Relaxed structures: MgZnSe2

In strained MgZnSe2, one Se atom in 18 (next to 1 Mg and 3 Zn) was replaced by P, As or Br. All runs used one cell of 36 atoms, in which the atoms and the lattice normal to the strained plane relaxed.

MgZnSe2 (P3m1), under -0.8% of biaxial strain in the (0001) plane, relaxed in PBEsol (VASP):
{"group": "P3m1", "cell": {"a": 4.053, "c": 6.752}, "sites": [["Mg", "1b", "1/3", "2/3", 0.9983], ["Se", "1b", "1/3", "2/3", 0.6161], ["Se", "1c", "2/3", "1/3", 0.1371], ["Zn", "1c", "2/3", "1/3", 0.4984]]}

P substituting for Se (next to 1 Mg and 3 Zn) in MgZnSe2 (P3m1), under -0.8% of biaxial strain in the (0001) plane, 1 in 18, relaxed in PBEsol (VASP):
{"group": "R3m", "cell": {"a": 12.159, "c": 20.218}, "sites": [["Mg", "3a", 0, 0, 0.2259], ["Mg", "3a", 0, 0, 0.5555], ["Mg", "3a", 0, 0, 0.889], ["Mg", "18c", 0.0001, 0.333, 0.2229], ["P", "3a", 0, 0, 0.3498], ["Se", "3a", 0, 0, 0.0167], ["Se", "3a", 0, 0, 0.6835], ["Se", "9b", 0.2214, 0.1107, 0.1764], ["Se", "9b", 0.2219, 0.4439, 0.1763], ["Se", "9b", 0.2221, 0.4442, 0.5099], ["Se", "18c", 0.0016, 0.3341, 0.0174], ["Zn", "9b", 0.2085, 0.1043, 0.388], ["Zn", "9b", 0.2219, 0.4439, 0.389], ["Zn", "9b", 0.222, 0.4441, 0.7228]]}

As substituting for Se (next to 1 Mg and 3 Zn) in MgZnSe2 (P3m1), under -0.8% of biaxial strain in the (0001) plane, 1 in 18, relaxed in PBEsol (VASP):
{"group": "R3m", "cell": {"a": 12.159, "c": 20.348}, "sites": [["As", "3a", 0, 0, 0.3469], ["Mg", "3a", 0, 0, 0.2207], ["Mg", "3a", 0, 0, 0.5565], ["Mg", "3a", 0, 0, 0.8887], ["Mg", "18c", 0.0012, 0.3339, 0.89], ["Se", "3a", 0, 0, 0.016], ["Se", "3a", 0, 0, 0.684], ["Se", "9b", 0.2217, 0.4434, 0.1776], ["Se", "9b", 0.2217, 0.4434, 0.8414], ["Se", "9b", 0.2219, 0.4437, 0.5099], ["Se", "18c", 0.0013, 0.3342, 0.0171], ["Zn", "9b", 0.2146, 0.1073, 0.3907], ["Zn", "9b", 0.222, 0.444, 0.7222], ["Zn", "9b", 0.222, 0.444, 0.3897]]}

Br substituting for Se (next to 1 Mg and 3 Zn) in MgZnSe2 (P3m1), under -0.8% of biaxial strain in the (0001) plane, 1 in 18, spin-polarized, relaxed in PBEsol (VASP):
{"group": "R3m", "cell": {"a": 12.159, "c": 20.397}, "sites": [["Br", "3a", 0, 0, 0.3496], ["Mg", "3a", 0, 0, 0.2193], ["Mg", "3a", 0, 0, 0.5567], ["Mg", "3a", 0, 0, 0.8908], ["Mg", "18c", 0.0003, 0.333, 0.8895], ["Se", "3a", 0, 0, 0.0176], ["Se", "3a", 0, 0, 0.6833], ["Se", "9b", 0.2217, 0.1108, 0.8432], ["Se", "9b", 0.222, 0.4439, 0.8425], ["Se", "9b", 0.2222, 0.4443, 0.1765], ["Se", "18c", 0.0007, 0.3317, 0.6828], ["Zn", "9b", 0.2117, 0.4234, 0.0584], ["Zn", "9b", 0.2206, 0.1103, 0.7235], ["Zn", "9b", 0.222, 0.4439, 0.7221]]}
